Relaxed structures from a DFT study of interstitial K in Y2O3 (Ia-3)

They can include metastable forms and reference structures, such as a clean host or a free molecule. Learned potentials proposed many of the starting structures, and made any amorphous part.

A periodic cell (KO48Y32, charge +1), relaxed in HSE06:
81
Lattice="0 0 -10.6087 0 10.6087 0 10.6087 0 0" pbc="T T T"
Y 2.658 8.302 -10.605
O 3.845 1.399 -9.6
O 6.792 3.928 -9.568
O 1.494 6.684 -9.567
O 9.083 9.2 -9.57
K 1.397 1.392 -9.219
O 9.544 1.476 -9.238
O 1.018 3.842 -9.22
O 3.915 4.271 -9.171
O 6.354 6.79 -9.228
O 4.279 9.099 -9.203
O 6.683 1.048 -9.117
O 9.228 6.336 -9.117
O 1.378 9.542 -9.137
Y 5.303 2.647 -8.319
Y 0.002 7.948 -8.296
Y 8.303 0.01 -7.956
Y 2.294 5.303 -7.968
Y 7.593 5.311 -7.961
Y 3.126 10.47 -7.841
Y 5.343 7.921 -7.596
Y 10.471 2.772 -7.49
O 1.398 1.016 -6.771
O 3.927 6.333 -6.806
O 6.693 9.563 -6.794
O 4.269 1.444 -6.699
O 6.333 3.81 -6.687
O 9.179 4.317 -6.743
O 1.046 6.792 -6.687
O 9.566 9.13 -6.689
O 9.1 1.41 -6.334
O 1.445 3.916 -6.346
O 6.804 6.681 -6.347
O 3.872 9.179 -6.298
Y 0.005 0.003 -5.302
Y 2.647 2.296 -5.311
Y 7.922 3.019 -5.273
Y 5.302 5.303 -5.312
Y 10.606 5.329 -5.274
Y 2.653 7.593 -5.304
Y 7.966 8.305 -5.308
Y 5.34 10.607 -5.285
O 6.791 1.386 -4.26
O 3.811 3.927 -4.282
O 9.117 6.687 -4.259
O 1.498 9.227 -4.277
O 1.048 1.497 -3.93
O 9.563 3.82 -3.921
O 4.267 6.804 -3.933
O 6.356 9.116 -3.928
O 3.928 1.046 -3.823
O 6.681 4.267 -3.811
O 1.386 6.355 -3.824
O 9.229 9.564 -3.804
Y 5.311 2.653 -3.022
Y 10.605 7.946 -3.029
Y 2.318 0.002 -2.667
Y 3.018 5.341 -2.693
Y 7.585 10.605 -2.669
Y 8.305 5.307 -2.649
Y 0.009 2.657 -2.312
Y 5.306 7.966 -2.309
O 9.199 1.043 -1.53
O 1.41 4.278 -1.516
O 6.687 6.357 -1.499
O 3.924 9.566 -1.484
O 6.336 1.497 -1.387
O 4.316 3.872 -1.436
O 9.564 6.811 -1.386
O 1.044 9.084 -1.414
O 1.474 1.376 -1.071
O 3.82 6.693 -1.052
O 6.81 9.229 -1.05
O 9.129 3.925 -1.048
Y 10.42 10.42 -0.195
Y 2.77 3.125 -0.142
Y 5.312 0.005 -0.003
Y 7.948 2.318 -0.003
Y 0.002 5.313 -0.001
Y 5.33 5.339 -0.008
Y 7.945 7.585 -0.009

A periodic cell (KO48Y32, charge -1), relaxed in HSE06:
81
Lattice="0 0 -10.6087 0 10.6087 0 10.6087 0 0" pbc="T T T"
Y 5.272 0.016 -10.607
Y 0.007 5.272 -10.598
Y 2.659 8.294 -10.58
O 6.791 3.94 -9.565
O 1.509 6.642 -9.559
O 3.788 1.411 -9.547
O 9.067 9.205 -9.467
K 1.238 1.24 -9.378
O 9.441 1.562 -9.183
O 1.066 3.788 -9.202
O 3.941 4.291 -9.154
O 6.344 6.803 -9.223
O 4.278 9.123 -9.184
O 6.641 1.055 -9.106
O 9.242 6.333 -9.142
O 1.427 9.443 -9.056
Y 5.303 2.66 -8.306
Y 10.607 7.941 -8.286
Y 8.294 0.034 -7.955
Y 2.309 5.302 -7.954
Y 7.603 5.342 -7.988
Y 3.116 10.502 -7.838
Y 5.34 7.932 -7.601
Y 10.5 2.777 -7.497
O 1.411 1.067 -6.828
O 3.926 6.338 -6.791
O 6.686 9.573 -6.784
O 4.29 1.46 -6.675
O 6.338 3.823 -6.689
O 9.196 4.335 -6.75
O 1.05 6.791 -6.674
O 9.574 9.133 -6.71
O 6.799 6.685 -6.357
O 9.122 1.431 -6.335
O 1.459 3.94 -6.323
O 3.863 9.196 -6.28
Y 0.016 0.008 -5.342
Y 5.365 0.004 -5.255
Y 2.66 2.308 -5.312
Y 7.932 3.014 -5.273
Y 5.312 5.311 -5.303
Y 2.627 7.603 -5.272
Y 7.968 8.327 -5.323
Y 0.003 5.36 -5.249
O 6.803 1.391 -4.27
O 3.823 3.926 -4.277
O 9.095 6.709 -4.256
O 1.473 9.242 -4.282
O 1.054 1.509 -3.973
O 9.203 9.646 -3.986
O 9.574 3.83 -3.928
O 4.258 6.798 -3.929
O 6.358 9.096 -3.905
O 3.94 1.05 -3.825
O 6.685 4.258 -3.816
O 1.391 6.344 -3.811
Y 5.342 2.627 -3.012
Y 10.457 8.053 -2.943
Y 2.329 -0.001 -2.674
Y 3.014 5.34 -2.683
Y 8.326 5.29 -2.646
Y 7.672 10.457 -2.561
Y 0.035 2.659 -2.32
Y 5.291 7.968 -2.288
O 9.207 1.146 -1.544
O 1.431 4.279 -1.491
O 6.709 6.357 -1.519
O 3.905 9.574 -1.482
O 6.334 1.472 -1.373
O 4.335 3.864 -1.418
O 9.645 6.628 -1.412
O 1.148 9.069 -1.41
O 1.565 1.432 -1.174
O 9.133 3.904 -1.041
O 3.83 6.686 -1.041
O 6.628 9.202 -0.969
Y 10.243 10.24 -0.37
Y 8.053 7.671 -0.158
Y 2.778 3.117 -0.114
Y 7.942 2.328 -0.006
Y 5.36 5.364 -0.003

A periodic cell (KO48Y32, net moment 1 μB), relaxed in HSE06:
81
Lattice="0 0 -10.6087 0 10.6087 0 10.6087 0 0" pbc="T T T"
Y 5.29 0.013 -10.605
Y 0.01 5.288 -10.603
Y 2.663 8.294 -10.59
O 3.805 1.405 -9.564
O 6.792 3.938 -9.565
O 1.503 6.656 -9.561
O 9.066 9.199 -9.495
K 1.279 1.285 -9.336
O 9.471 1.525 -9.204
O 1.049 3.807 -9.209
O 3.932 4.285 -9.161
O 6.366 6.809 -9.237
O 4.278 9.115 -9.192
O 6.654 1.054 -9.109
O 9.236 6.333 -9.133
O 1.396 9.476 -9.104
Y 5.302 2.657 -8.31
Y 0 7.942 -8.285
Y 8.294 0.026 -7.952
Y 2.305 5.304 -7.959
Y 7.601 5.328 -7.973
Y 3.117 10.496 -7.844
Y 5.343 7.931 -7.601
Y 10.493 2.772 -7.495
O 1.405 1.049 -6.811
O 3.931 6.338 -6.798
O 6.687 9.571 -6.785
O 4.284 1.453 -6.684
O 6.338 3.816 -6.684
O 9.191 4.325 -6.747
O 1.05 6.792 -6.677
O 9.572 9.134 -6.697
O 6.803 6.685 -6.354
O 9.113 1.423 -6.332
O 1.454 3.933 -6.33
O 3.867 9.193 -6.292
Y 0.012 0.009 -5.326
Y 5.353 -0.001 -5.267
Y 2.656 2.306 -5.313
Y 7.932 3.016 -5.269
Y -0.001 5.347 -5.262
Y 5.31 5.31 -5.304
Y 2.641 7.602 -5.288
Y 7.968 8.318 -5.317
O 3.816 3.931 -4.278
O 9.105 6.701 -4.253
O 1.482 9.236 -4.284
O 6.808 1.378 -4.248
O 1.054 1.505 -3.96
O 9.572 3.829 -3.925
O 4.261 6.804 -3.931
O 6.361 9.105 -3.914
O 9.222 9.606 -3.908
O 3.938 1.051 -3.825
O 6.685 4.261 -3.811
O 1.378 6.366 -3.807
Y 5.328 2.642 -3.014
Y 10.536 8.002 -2.983
Y 2.33 0.001 -2.674
Y 3.015 5.346 -2.684
Y 8.318 5.297 -2.646
Y 7.632 10.536 -2.612
Y 0.027 2.661 -2.318
Y 5.297 7.969 -2.297
O 9.202 1.117 -1.543
O 1.423 4.281 -1.501
O 6.701 6.361 -1.51
O 3.918 9.573 -1.481
O 6.333 1.483 -1.379
O 4.325 3.868 -1.424
O 9.606 6.706 -1.392
O 1.12 9.069 -1.417
O 1.529 1.407 -1.144
O 9.134 3.916 -1.042
O 3.829 6.688 -1.045
O 6.707 9.223 -1.009
Y 10.296 10.289 -0.319
Y 2.773 3.12 -0.122
Y 8.001 7.632 -0.08
Y 7.943 2.327 -0.004
Y 5.347 5.354 -0.006

A periodic cell (KO48Y32, charge +1), relaxed in DD-RSH-CAM:
81
Lattice="0 0 -10.6087 0 10.6087 0 10.6087 0 0" pbc="T T T"
Y 2.656 8.306 -10.607
O 3.85 1.401 -9.599
O 6.787 3.924 -9.565
O 1.486 6.688 -9.565
O 9.1 9.201 -9.579
K 1.395 1.394 -9.219
O 9.537 1.474 -9.23
O 1.018 3.849 -9.215
O 3.912 4.268 -9.178
O 6.355 6.779 -9.224
O 4.274 9.11 -9.197
O 6.689 1.05 -9.129
O 9.224 6.337 -9.128
O 1.384 9.537 -9.14
Y 5.306 2.645 -8.327
Y 0 7.945 -8.301
Y 8.305 0.006 -7.959
Y 2.289 5.306 -7.969
Y 7.591 5.311 -7.959
Y 3.133 10.475 -7.842
Y 5.343 7.92 -7.591
Y 10.476 2.771 -7.482
O 1.4 1.016 -6.764
O 3.923 6.334 -6.796
O 6.695 9.562 -6.784
O 4.268 1.435 -6.704
O 6.335 3.817 -6.692
O 9.18 4.305 -6.74
O 1.05 6.786 -6.691
O 9.564 9.139 -6.695
O 6.795 6.684 -6.35
O 9.109 1.418 -6.341
O 1.436 3.911 -6.348
O 3.875 9.179 -6.308
Y 0.003 0.003 -5.302
Y 2.646 2.287 -5.309
Y 7.92 3.024 -5.27
Y 5.303 5.301 -5.312
Y 10.604 5.331 -5.279
Y 2.656 7.591 -5.303
Y 7.965 8.309 -5.308
Y 5.336 10.604 -5.282
O 6.778 1.39 -4.26
O 3.817 3.923 -4.28
O 9.127 6.691 -4.256
O 1.487 9.224 -4.276
O 1.049 1.486 -3.926
O 9.562 3.83 -3.919
O 4.265 6.794 -3.93
O 6.359 9.127 -3.923
O 3.923 1.05 -3.827
O 6.684 4.264 -3.819
O 1.391 6.354 -3.836
O 9.227 9.559 -3.811
Y 5.311 2.656 -3.023
Y 0 7.941 -3.032
Y 2.314 -0.001 -2.668
Y 7.581 0 -2.672
Y 3.025 5.344 -2.693
Y 8.309 5.306 -2.649
Y 0.007 2.657 -2.309
Y 5.306 7.966 -2.305
O 9.2 1.035 -1.515
O 1.417 4.274 -1.506
O 6.691 6.359 -1.487
O 3.92 9.564 -1.474
O 6.338 1.487 -1.391
O 4.306 3.875 -1.435
O 9.56 6.803 -1.388
O 1.034 9.1 -1.413
O 1.473 1.384 -1.076
O 9.139 3.92 -1.05
O 3.83 6.696 -1.052
O 6.803 9.227 -1.054
Y 10.43 10.431 -0.185
Y 2.771 3.135 -0.138
Y 5.313 0.005 -0.004
Y 7.946 2.314 -0.006
Y 0.003 5.314 -0.002
Y 5.331 5.336 -0.01
Y 7.942 7.582 -0.006

A periodic cell (KO48Y32, charge -1), relaxed in DD-RSH-CAM:
81
Lattice="0 0 -10.6087 0 10.6087 0 10.6087 0 0" pbc="T T T"
Y 0.005 5.275 -10.598
Y 2.659 8.298 -10.58
O 6.785 3.937 -9.564
O 1.501 6.646 -9.556
O 3.793 1.414 -9.547
O 9.077 9.207 -9.466
K 1.24 1.243 -9.375
O 9.441 1.558 -9.179
O 1.066 3.793 -9.2
O 3.935 4.287 -9.161
O 6.34 6.79 -9.216
O 4.277 9.131 -9.18
O 6.646 1.058 -9.114
O 9.238 6.34 -9.146
O 1.431 9.442 -9.06
Y 5.304 2.659 -8.311
Y 0 7.945 -8.288
Y 8.298 0.034 -7.955
Y 2.303 5.304 -7.955
Y 7.601 5.34 -7.988
Y 3.12 10.505 -7.84
Y 5.339 7.931 -7.598
Y 10.503 2.774 -7.494
O 1.414 1.066 -6.822
O 3.921 6.34 -6.785
O 6.689 9.569 -6.778
O 4.287 1.453 -6.68
O 6.34 3.83 -6.694
O 9.195 4.326 -6.747
O 1.05 6.784 -6.677
O 9.572 9.139 -6.713
O 6.791 6.688 -6.36
O 9.131 1.434 -6.335
O 1.453 3.935 -6.327
O 3.867 9.196 -6.289
Y 0.016 0.005 -5.339
Y 5.364 0.003 -5.256
Y 2.659 2.303 -5.31
Y 7.93 3.017 -5.275
Y 5.309 5.309 -5.306
Y 0.003 5.358 -5.25
Y 2.627 7.601 -5.274
Y 7.969 8.328 -5.322
O 6.791 1.398 -4.274
O 3.83 3.921 -4.275
O 9.105 6.712 -4.254
O 1.468 9.239 -4.275
O 1.058 1.5 -3.969
O 9.203 9.64 -3.995
O 9.57 3.837 -3.925
O 4.255 6.791 -3.927
O 6.361 9.105 -3.903
O 3.937 1.05 -3.831
O 6.687 4.255 -3.823
O 1.399 6.34 -3.824
Y 5.341 2.627 -3.014
Y 10.457 8.052 -2.94
Y 2.327 0.001 -2.669
Y 3.017 5.339 -2.684
Y 8.328 5.291 -2.645
Y 7.675 10.457 -2.562
Y 0.035 2.659 -2.316
Y 5.292 7.969 -2.287
O 9.209 1.146 -1.534
O 1.435 4.279 -1.483
O 6.712 6.36 -1.509
O 3.901 9.571 -1.475
O 6.34 1.468 -1.376
O 4.326 3.867 -1.419
O 9.64 6.619 -1.412
O 1.148 9.079 -1.408
O 1.561 1.436 -1.174
O 9.14 3.9 -1.043
O 3.837 6.69 -1.045
O 6.619 9.202 -0.974
Y 10.244 10.241 -0.369
Y 8.051 7.674 -0.158
Y 2.775 3.12 -0.111
Y 5.275 0.016 -0.001
Y 7.946 2.326 -0.005
Y 5.358 5.364 -0.003

A periodic cell (KO48Y32, net moment 1 μB), relaxed in DD-RSH-CAM:
81
Lattice="0 0 -10.6087 0 10.6087 0 10.6087 0 0" pbc="T T T"
Y 5.292 0.012 -10.607
Y 0.008 5.29 -10.604
Y 2.66 8.297 -10.592
O 3.812 1.408 -9.564
O 6.785 3.934 -9.563
O 1.494 6.661 -9.558
O 9.079 9.199 -9.498
K 1.282 1.288 -9.333
O 9.471 1.52 -9.2
O 1.05 3.814 -9.206
O 3.928 4.282 -9.167
O 6.365 6.797 -9.232
O 4.273 9.124 -9.189
O 6.659 1.057 -9.119
O 9.233 6.338 -9.14
O 1.399 9.476 -9.11
Y 5.304 2.657 -8.314
Y 0 7.945 -8.287
Y 8.297 0.024 -7.955
Y 2.301 5.306 -7.96
Y 7.6 5.327 -7.973
Y 3.121 10.5 -7.846
Y 5.343 7.932 -7.598
Y 10.497 2.77 -7.491
O 1.408 1.049 -6.804
O 3.927 6.341 -6.79
O 6.691 9.568 -6.777
O 4.281 1.446 -6.687
O 6.34 3.824 -6.688
O 9.191 4.316 -6.743
O 1.052 6.786 -6.68
O 9.569 9.143 -6.701
O 6.794 6.688 -6.359
O 9.122 1.426 -6.336
O 1.447 3.929 -6.334
O 3.87 9.193 -6.301
Y 0.011 0.008 -5.323
Y 2.655 2.302 -5.311
Y 7.932 3.019 -5.269
Y 5.31 5.31 -5.304
Y 10.607 5.346 -5.264
Y 2.642 7.602 -5.289
Y 7.968 8.32 -5.316
Y 5.351 10.606 -5.268
O 3.824 3.927 -4.275
O 9.115 6.704 -4.251
O 1.475 9.234 -4.279
O 6.796 1.384 -4.249
O 1.057 1.495 -3.956
O 9.569 3.837 -3.922
O 4.256 6.796 -3.928
O 6.363 9.115 -3.911
O 9.221 9.6 -3.915
O 3.934 1.053 -3.831
O 6.688 4.256 -3.819
O 1.383 6.366 -3.819
Y 5.327 2.643 -3.014
Y 10.538 8 -2.983
Y 2.328 0.001 -2.671
Y 3.018 5.345 -2.683
Y 8.321 5.298 -2.646
Y 7.632 10.538 -2.615
Y 0.025 2.658 -2.315
Y 5.298 7.969 -2.294
O 9.201 1.114 -1.531
O 1.427 4.277 -1.493
O 6.704 6.363 -1.5
O 3.914 9.571 -1.473
O 6.337 1.476 -1.382
O 4.317 3.871 -1.424
O 9.601 6.699 -1.394
O 1.117 9.081 -1.417
O 1.524 1.411 -1.144
O 9.142 3.912 -1.045
O 3.837 6.692 -1.048
O 6.699 9.221 -1.015
Y 10.299 10.293 -0.316
Y 2.771 3.124 -0.118
Y 7.998 7.632 -0.078
Y 7.946 2.325 -0.003
Y 5.346 5.352 -0.007
